Relaxed structures: CaIn2

Biaxial strain was applied to CaIn2 in the (0001) plane. Positive strain is tensile. The atoms and the rest of the lattice relaxed, so that the only stress is the imposed one.

CaIn2 (P63/mmc), relaxed in r2SCAN (VASP):
{"group": "P6_3/mmc", "cell": {"a": 4.904, "c": 7.811}, "sites": [["Ca", "2b", 0, 0, 0.25], ["In", "4f", "1/3", "2/3", 0.5495]]}

CaIn2 (P63/mmc), relaxed in LDA (SIESTA):
{"group": "P6_3/mmc", "cell": {"a": 4.808, "c": 7.524}, "sites": [["Ca", "2b", 0, 0, 0.25], ["In", "4f", "1/3", "2/3", 0.5485]]}

CaIn2 (P63/mmc), -2.4% biaxial strain in the (0001) plane, relaxed in r2SCAN (VASP):
{"group": "P6_3/mmc", "cell": {"a": 4.785, "c": 7.906}, "sites": [["Ca", "2b", 0, 0, 0.25], ["In", "4f", "1/3", "2/3", 0.5499]]}

CaIn2 (P63/mmc), -2.4% biaxial strain in the (0001) plane, relaxed in PBEsol (GPAW):
{"group": "P6_3/mmc", "cell": {"a": 4.742, "c": 7.724}, "sites": [["Ca", "2b", 0, 0, 0.25], ["In", "4f", "1/3", "2/3", 0.5486]]}

CaIn2 (P63/mmc), -2.4% biaxial strain in the (0001) plane, relaxed in LDA (SIESTA):
{"group": "P6_3/mmc", "cell": {"a": 4.693, "c": 7.623}, "sites": [["Ca", "2b", 0, 0, 0.25], ["In", "4f", "1/3", "2/3", 0.5498]]}

CaIn2 (P63/mmc), -1.2% biaxial strain in the (0001) plane, relaxed in r2SCAN (VASP):
{"group": "P6_3/mmc", "cell": {"a": 4.844, "c": 7.856}, "sites": [["Ca", "2b", 0, 0, 0.25], ["In", "4f", "1/3", "2/3", 0.5497]]}

CaIn2 (P63/mmc), -1.2% biaxial strain in the (0001) plane, relaxed in PBEsol (GPAW):
{"group": "P6_3/mmc", "cell": {"a": 4.8, "c": 7.672}, "sites": [["Ca", "2b", 0, 0, 0.25], ["In", "4f", "1/3", "2/3", 0.5481]]}

CaIn2 (P63/mmc), -1.2% biaxial strain in the (0001) plane, relaxed in LDA (SIESTA):
{"group": "P6_3/mmc", "cell": {"a": 4.75, "c": 7.572}, "sites": [["Ca", "2b", 0, 0, 0.25], ["In", "4f", "1/3", "2/3", 0.5491]]}

CaIn2 (P63/mmc), +1.2% biaxial strain in the (0001) plane, relaxed in r2SCAN (VASP):
{"group": "P6_3/mmc", "cell": {"a": 4.962, "c": 7.769}, "sites": [["Ca", "2b", 0, 0, 0.25], ["In", "4f", "1/3", "2/3", 0.5494]]}

CaIn2 (P63/mmc), +1.2% biaxial strain in the (0001) plane, relaxed in PBEsol (GPAW):
{"group": "P6_3/mmc", "cell": {"a": 4.917, "c": 7.571}, "sites": [["Ca", "2b", 0, 0, 0.25], ["In", "4f", "1/3", "2/3", 0.5468]]}

CaIn2 (P63/mmc), +1.2% biaxial strain in the (0001) plane, relaxed in LDA (SIESTA):
{"group": "P6_3/mmc", "cell": {"a": 4.866, "c": 7.473}, "sites": [["Ca", "2b", 0, 0, 0.25], ["In", "4f", "1/3", "2/3", 0.5476]]}

CaIn2 (P63/mmc), +2.4% biaxial strain in the (0001) plane, relaxed in r2SCAN (VASP):
{"group": "P6_3/mmc", "cell": {"a": 5.021, "c": 7.725}, "sites": [["Ca", "2b", 0, 0, 0.25], ["In", "4f", "1/3", "2/3", 0.5491]]}

CaIn2 (P63/mmc), +2.4% biaxial strain in the (0001) plane, relaxed in PBEsol (GPAW):
{"group": "P6_3/mmc", "cell": {"a": 4.975, "c": 7.531}, "sites": [["Ca", "2b", 0, 0, 0.25], ["In", "4f", "1/3", "2/3", 0.5463]]}

CaIn2 (P63/mmc), +2.4% biaxial strain in the (0001) plane, relaxed in LDA (SIESTA):
{"group": "P6_3/mmc", "cell": {"a": 4.924, "c": 7.433}, "sites": [["Ca", "2b", 0, 0, 0.25], ["In", "4f", "1/3", "2/3", 0.547]]}

CaIn2 (P63/mmc), +2.4% biaxial strain in the (0001) plane, other dimensions held, relaxed in r2SCAN (VASP):
{"group": "P6_3/mmc", "cell": {"a": 5.021, "c": 7.812}, "sites": [["Ca", "2b", 0, 0, 0.25], ["In", "4f", "1/3", "2/3", 0.5496]]}

CaIn2 (P63/mmc), +2.4% biaxial strain in the (0001) plane, other dimensions held, relaxed in PBEsol (GPAW):
{"group": "P6_3/mmc", "cell": {"a": 4.975, "c": 7.621}, "sites": [["Ca", "2b", 0, 0, 0.25], ["In", "4f", "1/3", "2/3", 0.5471]]}

CaIn2 (P63/mmc), +2.4% biaxial strain in the (0001) plane, other dimensions held, relaxed in LDA (SIESTA):
{"group": "P6_3/mmc", "cell": {"a": 4.924, "c": 7.524}, "sites": [["Ca", "2b", 0, 0, 0.25], ["In", "4f", "1/3", "2/3", 0.5479]]}
